Computed properties of YAsV2O8 (I-4m2)

YAsV2O8 was derived from YBiV2O8 (I-4m2) by replacing Bi by As.

Method
We optimised the atoms and lattice with plane-wave r2SCAN in our DFT code, keeping the symmetry. For comparison we relaxed it with the hybrid HSE06 (our DFT code) and PBEsol (our DFT code).

Computing times, on virtual CPUs of a shared AMD EPYC server
Method | k-points | One run
r2SCAN (our DFT code) | 5×5×5 | 30 s on 1 CPU
PBEsol (our DFT code) | 5×5×5 | 22 s on 1 CPU
r2SCAN+D3(BJ)-ATM (our DFT code) | 5×5×5 | 21 s on 1 CPU
HSE06 (our DFT code) | 3×3×3 | 43 s on 1 CPU
One run is the wall time to compute the 12-atom cell from scratch, at fixed geometry with those k-points, plus any analysis of its bands, orbitals and charges, which differs between methods. Semilocal runs correct the energies, forces and stresses of HSE06 (our DFT code) for a coarse k-mesh, and a single run's time leaves them out.

A machine-learned potential finds that this structure, once disturbed, distorts and gains at least 62 meV per atom. The HSE06 k-mesh is coarse, which can put its gap about 0.05 eV off.

Properties
Property | r2SCAN | HSE06 | PBEsol
Band gap (eV) | 2.89 | 3.93 | 2.55
Formation energy (eV/atom) | −2.483 | −2.360 | −2.379
Volume per atom (Å³) | 12.68 | 12.59 | 12.55
Harmonic-mean electron mass (m_e) | 1.541 | 1.420 | 1.417
Harmonic-mean hole mass (m_e) | 1.51 | 1.45 | 1.43
Mean electronic permittivity | 5.49 | n/a | 5.90

In r2SCAN the gap is indirect; the valence edge is mainly O p; the conduction edge is mainly V d. Rev-vdW-DF2+U in the program VASP disagrees on the harmonic-mean electron mass, giving 1.974 m_e.

Stability
At 0 K, r2SCAN finds it unstable, with imaginary vibration at the zone centre (down to 245i cm⁻¹).

Structure
The crystal is tetragonal (I-4m2). Its primitive cell in extended XYZ format, in Å:
12
Lattice="-3.4945 3.4945 3.1147 3.4945 -3.4945 3.1147 3.4945 3.4945 -3.1147" pbc="T T T"
O 0 1.333 4.191
O 1.333 0 2.039
O 3.494 2.162 1.076
O 2.162 3.494 -1.076
O 0 2.208 0.441
O -1.287 3.494 2.674
O 0 4.781 0.441
O 1.287 3.494 2.674
V 0 0 3.115
V 0 3.494 1.557
Y 0 0 0
As 3.494 0 1.557